Relaxed structures: GeSiO4

Films of GeSiO4 with (100) faces were cut to different thicknesses. Each has the bulk's composition, and bare surfaces. Indices refer to the conventional cell of the ordered crystal (Pmn21). On the tetragonal axes of the simpler crystal in which Si and Ge aren't told apart, (100) is of the type {001}. The in-plane lattice was held at the bulk's, and all atoms relaxed.

GeSiO4 (Pmn21), relaxed in PBEsol (GPAW):
{"group": "Pmn2_1", "cell": {"a": 2.795, "b": 8.672, "c": 4.313}, "sites": [["Ge", "2a", 0, 0.8677, 0.9998], ["O", "2a", 0, 0.0314, 0.6965], ["O", "2a", 0, 0.2323, 0.2932], ["O", "2a", 0, 0.5255, 0.6953], ["O", "2a", 0, 0.7111, 0.3154], ["Si", "2a", 0, 0.3817, 0.9999]]}

The (100) surface of GeSiO4 (Pmn21), 4.2 Å film, relaxed in PBEsol (GPAW):
18
Lattice="8.6719 0 0 0 4.3128 0 0 0 15.7847" pbc="T T F"
O 6.083 2.69 5.462
O 8.617 1.188 6.201
O 2.478 3.54 6.394
O 4.125 0.831 6.572
Si 5.291 1.971 6.565
Ge 1.243 2.353 6.56
Ge 8.078 0.663 7.892
O 6.362 1.21 7.892
O 1.921 1.266 7.892
O 4.679 2.983 7.892
O 0.065 3.241 7.892
Si 3.439 4.308 7.892
O 4.125 0.831 9.213
Si 5.291 1.971 9.22
Ge 1.243 2.353 9.225
O 2.478 3.54 9.391
O 8.617 1.188 9.584
O 6.083 2.69 10.322

The (100) surface of GeSiO4 (Pmn21), 5.6 Å film, relaxed in PBEsol (GPAW):
24
Lattice="8.6719 0 0 0 4.3128 0 0 0 17.177" pbc="T T F"
O 0.001 1.078 5.618
O 6.413 3.167 5.684
O 2.26 3.302 5.684
O 4.337 1.078 5.757
Si 3.304 0 6.531
Ge 7.534 0 6.532
Ge 1.139 2.156 6.532
Si 5.369 2.156 6.531
O 4.337 3.235 7.302
O 2.265 1.017 7.379
O 6.409 1.14 7.379
O 0.001 3.235 7.445
O -0.001 1.078 9.732
O 6.407 3.173 9.798
O 2.263 3.296 9.798
O 4.335 1.078 9.875
Si 3.303 0 10.646
Ge 7.533 0 10.645
Ge 1.138 2.156 10.645
Si 5.368 2.157 10.646
O 4.335 3.235 11.421
O 2.259 1.011 11.493
O 6.412 1.146 11.493
O -0.001 3.235 11.559

The (100) surface of GeSiO4 (Pmn21), 7.0 Å film, relaxed in PBEsol (GPAW):
30
Lattice="8.6719 0 0 0 4.3128 0 0 0 18.5694" pbc="T T F"
O 8.551 0.905 6.215
O 6.483 3.289 6.304
O 2.433 3.42 6.383
O 4.213 0.987 6.485
Ge 1.16 2.145 6.579
Si 5.348 2.168 6.771
Ge 7.545 4.297 7.729
Si 3.297 0.026 7.806
O 2.014 1.225 7.895
O 0.203 2.996 7.867
O 6.24 1.344 7.95
O 4.542 3.061 7.965
O 8.426 0.814 9.285
O 4.108 0.877 9.285
Ge 1.118 2.149 9.285
Si 5.391 2.176 9.285
O 6.681 3.435 9.285
O 2.466 3.513 9.285
O 6.24 1.344 10.619
O 4.542 3.061 10.604
O 2.014 1.225 10.675
O 0.203 2.996 10.703
Si 3.297 0.026 10.764
Ge 7.545 4.297 10.84
Si 5.348 2.168 11.799
Ge 1.16 2.145 11.99
O 4.213 0.987 12.084
O 2.433 3.42 12.186
O 6.483 3.289 12.265
O 8.551 0.905 12.354

The (100) surface of GeSiO4 (Pmn21), 8.4 Å film, relaxed in PBEsol (GPAW):
36
Lattice="8.6719 0 0 0 4.3128 0 0 0 19.9617" pbc="T T F"
O 8.551 0.915 6.197
O 6.483 3.27 6.309
O 2.424 3.426 6.368
O 4.223 0.988 6.479
Ge 1.155 2.148 6.632
Si 5.351 2.161 6.843
Ge 7.538 4.293 7.617
Si 3.294 0.019 7.71
O 2.029 1.236 7.916
O 0.205 3.008 7.895
O 6.236 1.322 7.991
O 4.53 3.064 7.991
O 8.433 0.827 9.187
O 6.672 3.415 9.221
O 2.462 3.518 9.224
O 4.114 0.881 9.26
Ge 1.121 2.151 9.393
Si 5.385 2.173 9.436
Si 3.287 0.016 10.525
Ge 7.551 4.307 10.569
O 2 1.259 10.74
O 6.21 1.362 10.738
O 4.558 3.038 10.702
O 0.238 2.984 10.775
O 4.142 0.908 11.971
O 6.643 3.392 12.046
O 2.435 3.478 11.97
O 8.467 0.851 12.067
Ge 1.133 2.136 12.345
Si 5.378 2.175 12.252
Si 3.321 0.005 13.119
Ge 7.517 4.304 13.329
O 4.449 3.145 13.483
O 6.248 1.269 13.594
O 2.189 1.114 13.653
O 0.12 3.072 13.765
